Relaxed structures: Zr2InS3

Hydrostatic pressure was applied to Zr2InS3. The atoms and the lattice relaxed at each pressure.

Zr2InS3 (P-3m1), at 0.5 GPa, relaxed in PBE (VASP):
{"group": "P-3m1", "cell": {"a": 3.667, "c": 11.241}, "sites": [["In", "1a", 0, 0, 0], ["S", "1b", 0, 0, 0.5], ["S", "2d", "1/3", "2/3", 0.2356], ["Zr", "2d", "1/3", "2/3", 0.6278]]}

Zr2InS3 (P-3m1), at 1 GPa, relaxed in PBE (VASP):
{"group": "P-3m1", "cell": {"a": 3.661, "c": 11.152}, "sites": [["In", "1a", 0, 0, 0], ["S", "1b", 0, 0, 0.5], ["S", "2d", "1/3", "2/3", 0.2334], ["Zr", "2d", "1/3", "2/3", 0.6285]]}

Zr2InS3 (P-3m1), at 1.5 GPa, relaxed in PBE (VASP):
{"group": "P-3m1", "cell": {"a": 3.655, "c": 11.073}, "sites": [["In", "1a", 0, 0, 0], ["S", "1b", 0, 0, 0.5], ["S", "2d", "1/3", "2/3", 0.2315], ["Zr", "2d", "1/3", "2/3", 0.6291]]}
